Trigonal VNb3S4Se4 from first principles

This crystal was modelled from VSn3S4Se4 (P-3m1; itself made from SnS2 by substitution) by replacing Sn by Nb.

Structure relaxed by PBE+D3(BJ) in the program GPAW.

Computing times, on virtual CPUs of a shared server
Method | k-points | One run
PBE+D3(BJ) (GPAW) | 10×10×2 | 3.5 min on 8 CPUs
One run is the wall time to compute the 12-atom cell from scratch, at fixed geometry with those k-points, plus any analysis of its bands, orbitals and charges, which differs between methods.

The density of states is a broadened average over interpolated bands, and can be 20% or more from the value at the Fermi level itself. The formation energy's elemental references include the S8 molecule. The spins were started parallel, and another order may lie lower.

data_VNb3S4Se4
_symmetry_space_group_name_H-M 'P-3m1'
_symmetry_Int_Tables_number 164
_cell_length_a 3.344
_cell_length_b 3.344
_cell_length_c 23.572
_cell_angle_alpha 90
_cell_angle_beta 90
_cell_angle_gamma 120
loop_
_atom_site_label
_atom_site_fract_x
_atom_site_fract_y
_atom_site_fract_z
S1 0.3333 0.6667 0.0654
S2 0.6667 0.3333 0.1765
V1 0 0 0.5
Se1 0.3333 0.6667 0.3147
Se2 0.6667 0.3333 0.4338
Nb1 0 0 0
Nb2 0 0 0.2413

Property | PBE+D3(BJ)
Formation energy (eV/atom) | −0.958
Spin moment per atom (μB) | 0.06
Volume per atom (Å³) | 19.02
Density of states within 0.4 eV of E_F (states/eV per atom) | 0.55

It has no band gap in PBE+D3(BJ), and the states at the Fermi level are mainly Nb d and V d.